Relaxed structures: In3Al4As7

In In3Al4As7, every As atom was replaced by P or Sb. Each began in the structure of In3Al4As7, and the atoms and the lattice relaxed within its symmetry.

In3Al4As7 (R3m), relaxed in SOGGA11 (VASP):
{"group": "R3m", "cell": {"a": 4.14, "c": 71.392}, "sites": [["Al", "3a", 0, 0, 0.0014], ["Al", "3a", 0, 0, 0.1427], ["Al", "3a", 0, 0, 0.572], ["Al", "3a", 0, 0, 0.713], ["As", "3a", 0, 0, 0.1086], ["As", "3a", 0, 0, 0.2489], ["As", "3a", 0, 0, 0.39], ["As", "3a", 0, 0, 0.5379], ["As", "3a", 0, 0, 0.6785], ["As", "3a", 0, 0, 0.8195], ["As", "3a", 0, 0, 0.9673], ["In", "3a", 0, 0, 0.2861], ["In", "3a", 0, 0, 0.4273], ["In", "3a", 0, 0, 0.8567]]}

In3Al4As7 (R3m), relaxed in r2SCAN+rVV10+SOC (our DFT code):
{"group": "R3m", "cell": {"a": 4.127, "c": 70.928}, "sites": [["Al", "3a", 0, 0, 0.2868], ["Al", "3a", 0, 0, 0.4281], ["Al", "3a", 0, 0, 0.8574], ["Al", "3a", 0, 0, 0.9989], ["As", "3a", 0, 0, 0.0332], ["As", "3a", 0, 0, 0.1802], ["As", "3a", 0, 0, 0.3214], ["As", "3a", 0, 0, 0.4625], ["As", "3a", 0, 0, 0.6095], ["As", "3a", 0, 0, 0.7509], ["As", "3a", 0, 0, 0.8918], ["In", "3a", 0, 0, 0.1431], ["In", "3a", 0, 0, 0.5724], ["In", "3a", 0, 0, 0.7138]]}

In3Al4As7 (R3m), relaxed in HISS+SOC (our DFT code):
{"group": "R3m", "cell": {"a": 4.121, "c": 70.779}, "sites": [["Al", "3a", 0, 0, 0.2868], ["Al", "3a", 0, 0, 0.4282], ["Al", "3a", 0, 0, 0.8574], ["Al", "3a", 0, 0, 0.9989], ["As", "3a", 0, 0, 0.0334], ["As", "3a", 0, 0, 0.1801], ["As", "3a", 0, 0, 0.3215], ["As", "3a", 0, 0, 0.4626], ["As", "3a", 0, 0, 0.6094], ["As", "3a", 0, 0, 0.7508], ["As", "3a", 0, 0, 0.8919], ["In", "3a", 0, 0, 0.1431], ["In", "3a", 0, 0, 0.5723], ["In", "3a", 0, 0, 0.7138]]}

In3Al4P7 (R3m), relaxed in SOGGA11 (VASP):
{"group": "R3m", "cell": {"a": 3.999, "c": 68.977}, "sites": [["Al", "3a", 0, 0, 0.2871], ["Al", "3a", 0, 0, 0.428], ["Al", "3a", 0, 0, 0.8573], ["Al", "3a", 0, 0, 0.9985], ["In", "3a", 0, 0, 0.1432], ["In", "3a", 0, 0, 0.5728], ["In", "3a", 0, 0, 0.7138], ["P", "3a", 0, 0, 0.0325], ["P", "3a", 0, 0, 0.1806], ["P", "3a", 0, 0, 0.3215], ["P", "3a", 0, 0, 0.4619], ["P", "3a", 0, 0, 0.6102], ["P", "3a", 0, 0, 0.7512], ["P", "3a", 0, 0, 0.8913]]}

In3Al4P7 (R3m), relaxed in HISS+SOC (our DFT code):
{"group": "R3m", "cell": {"a": 3.979, "c": 68.344}, "sites": [["Al", "3a", 0, 0, 0.2868], ["Al", "3a", 0, 0, 0.4282], ["Al", "3a", 0, 0, 0.8575], ["Al", "3a", 0, 0, 0.9989], ["In", "3a", 0, 0, 0.143], ["In", "3a", 0, 0, 0.5723], ["In", "3a", 0, 0, 0.7137], ["P", "3a", 0, 0, 0.0332], ["P", "3a", 0, 0, 0.1802], ["P", "3a", 0, 0, 0.3215], ["P", "3a", 0, 0, 0.4625], ["P", "3a", 0, 0, 0.6095], ["P", "3a", 0, 0, 0.7509], ["P", "3a", 0, 0, 0.8918]]}

In3Al4Sb7 (R3m), relaxed in SOGGA11 (VASP):
{"group": "R3m", "cell": {"a": 4.484, "c": 77.155}, "sites": [["Al", "3a", 0, 0, 0.2866], ["Al", "3a", 0, 0, 0.428], ["Al", "3a", 0, 0, 0.8574], ["Al", "3a", 0, 0, 0.9986], ["In", "3a", 0, 0, 0.1433], ["In", "3a", 0, 0, 0.5726], ["In", "3a", 0, 0, 0.7139], ["Sb", "3a", 0, 0, 0.0331], ["Sb", "3a", 0, 0, 0.1803], ["Sb", "3a", 0, 0, 0.3214], ["Sb", "3a", 0, 0, 0.4625], ["Sb", "3a", 0, 0, 0.6095], ["Sb", "3a", 0, 0, 0.7509], ["Sb", "3a", 0, 0, 0.8918]]}

In3Al4Sb7 (R3m), relaxed in r2SCAN+rVV10+SOC (our DFT code):
{"group": "R3m", "cell": {"a": 4.46, "c": 76.572}, "sites": [["Al", "3a", 0, 0, 0.2865], ["Al", "3a", 0, 0, 0.4282], ["Al", "3a", 0, 0, 0.8573], ["Al", "3a", 0, 0, 0.999], ["In", "3a", 0, 0, 0.1431], ["In", "3a", 0, 0, 0.5722], ["In", "3a", 0, 0, 0.7139], ["Sb", "3a", 0, 0, 0.0337], ["Sb", "3a", 0, 0, 0.1799], ["Sb", "3a", 0, 0, 0.3215], ["Sb", "3a", 0, 0, 0.4628], ["Sb", "3a", 0, 0, 0.609], ["Sb", "3a", 0, 0, 0.7507], ["Sb", "3a", 0, 0, 0.892]]}

In3Al4Sb7 (R3m), relaxed in HISS+SOC (our DFT code):
{"group": "R3m", "cell": {"a": 4.45, "c": 76.41}, "sites": [["Al", "3a", 0, 0, 0.0009], ["Al", "3a", 0, 0, 0.1427], ["Al", "3a", 0, 0, 0.5718], ["Al", "3a", 0, 0, 0.7135], ["In", "3a", 0, 0, 0.2861], ["In", "3a", 0, 0, 0.4278], ["In", "3a", 0, 0, 0.857], ["Sb", "3a", 0, 0, 0.1079], ["Sb", "3a", 0, 0, 0.2493], ["Sb", "3a", 0, 0, 0.3911], ["Sb", "3a", 0, 0, 0.5371], ["Sb", "3a", 0, 0, 0.6785], ["Sb", "3a", 0, 0, 0.8202], ["Sb", "3a", 0, 0, 0.9662]]}

In3Al4P7 (R3m), held on the lattice of In3Al4As7, relaxed in HSE06 (our DFT code):
{"group": "R3m", "cell": {"a": 4.144, "c": 71.178}, "sites": [["Al", "3a", 0, 0, 0.001], ["Al", "3a", 0, 0, 0.1424], ["Al", "3a", 0, 0, 0.5717], ["Al", "3a", 0, 0, 0.713], ["In", "3a", 0, 0, 0.2865], ["In", "3a", 0, 0, 0.4279], ["In", "3a", 0, 0, 0.8572], ["P", "3a", 0, 0, 0.1081], ["P", "3a", 0, 0, 0.2492], ["P", "3a", 0, 0, 0.3906], ["P", "3a", 0, 0, 0.5374], ["P", "3a", 0, 0, 0.6786], ["P", "3a", 0, 0, 0.8199], ["P", "3a", 0, 0, 0.9668]]}

In3Al4P7 (R3m), held on the lattice of In3Al4As7, relaxed in SOGGA11 (VASP):
{"group": "R3m", "cell": {"a": 4.14, "c": 71.391}, "sites": [["Al", "3a", 0, 0, 0.0014], ["Al", "3a", 0, 0, 0.1424], ["Al", "3a", 0, 0, 0.5717], ["Al", "3a", 0, 0, 0.7129], ["In", "3a", 0, 0, 0.2864], ["In", "3a", 0, 0, 0.4275], ["In", "3a", 0, 0, 0.8569], ["P", "3a", 0, 0, 0.1085], ["P", "3a", 0, 0, 0.2489], ["P", "3a", 0, 0, 0.39], ["P", "3a", 0, 0, 0.5379], ["P", "3a", 0, 0, 0.6787], ["P", "3a", 0, 0, 0.8194], ["P", "3a", 0, 0, 0.9675]]}

In3Al4P7 (R3m), held on the lattice of In3Al4As7, relaxed in HISS+SOC (our DFT code):
{"group": "R3m", "cell": {"a": 4.121, "c": 70.781}, "sites": [["Al", "3a", 0, 0, 0.2869], ["Al", "3a", 0, 0, 0.4283], ["Al", "3a", 0, 0, 0.8576], ["Al", "3a", 0, 0, 0.9991], ["In", "3a", 0, 0, 0.1428], ["In", "3a", 0, 0, 0.5721], ["In", "3a", 0, 0, 0.7136], ["P", "3a", 0, 0, 0.0334], ["P", "3a", 0, 0, 0.1801], ["P", "3a", 0, 0, 0.3214], ["P", "3a", 0, 0, 0.4626], ["P", "3a", 0, 0, 0.6093], ["P", "3a", 0, 0, 0.7508], ["P", "3a", 0, 0, 0.8919]]}
